Monoclinic InGa2Al3As4BiSb from first principles

InGa2Al3As4BiSb was modelled from In3Al3As4Sb2 (Cm; itself made from AlAs by substitution) by replacing 66.7% of the In by Ga in an ordered pattern, then replacing 50% of the Sb by Bi in an ordered pattern.

How was it computed?
The geometry is from r2SCAN (our DFT code, 500 eV cutoff) under symmetry constraints. Values from the hybrid HSE06 (our DFT code) and PBEsol (our DFT code) follow a separate relaxation.

Computing times, on virtual CPUs of a shared AMD EPYC server
Method | k-points | One run
r2SCAN (our DFT code) | 6×6×3 | 2.5 min on 1 CPU
PBEsol (our DFT code) | 6×6×3 | 1.7 min on 1 CPU
rSCAN (GPAW) | 6×6×3 | not given
r2SCAN0 (our DFT code) | 4×4×2 | 3.2 min on 2 CPUs
HSE06 (our DFT code) | 4×4×2 | 1.7 min on 2 CPUs
One run is the wall time to compute the 12-atom cell from scratch, at fixed geometry with those k-points, plus any analysis of its bands, orbitals and charges, which differs between methods. Semilocal runs correct the energies, forces and stresses of r2SCAN0 (our DFT code) and HSE06 (our DFT code) for a coarse k-mesh, and a single run's time leaves them out.

Spin-orbit coupling is left out of the properties listed below, though the crystal holds Bi and Sb. The HSE06 k-mesh is coarse, which can put its gap about 0.1 eV off.

Where are the atoms?
The crystal is monoclinic (Cm). Its primitive cell in POSCAR format:
InGa2Al3As4BiSb
1.0
0 -4.1854 0
7.7921 2.0927 -0.0024
-2.7434 0 9.6196
Al As Ga In Bi Sb
3 4 2 1 1 1
Direct
0.272 0.5439 0.0462
0.213 0.4261 0.4521
0.9564 0.9128 0.3767
0.6806 0.3611 0.9853
0.4021 0.8042 0.9467
0.0743 0.1487 0.2547
0.7271 0.4541 0.5927
0.5578 0.1157 0.1078
0.6187 0.2374 0.7319
0.8842 0.7685 0.7812
0.3455 0.6909 0.3225
0.0203 0.0405 0.6502

What does the calculation predict?
Method | Band gap (eV) | Formation energy (eV/atom) | Volume per atom (Å³) | Bulk modulus (GPa)
r2SCAN | 0.21 | −0.333 | 26.14 | n/a
HSE06 | 0.51 | −0.340 | 26.17 | n/a
PBEsol | 0.00 | −0.183 | 25.96 | 58

The r2SCAN gap is so narrow that the bands may be crossed or inverted. r2SCAN0 typically makes a semiconductor's gap 0.7 eV too wide. The hybrid r2SCAN0 in our DFT code disagrees on the band gap, giving 1.41 eV.

What is known of its stability?
At 0 K, r2SCAN finds no imaginary vibration at the zone centre.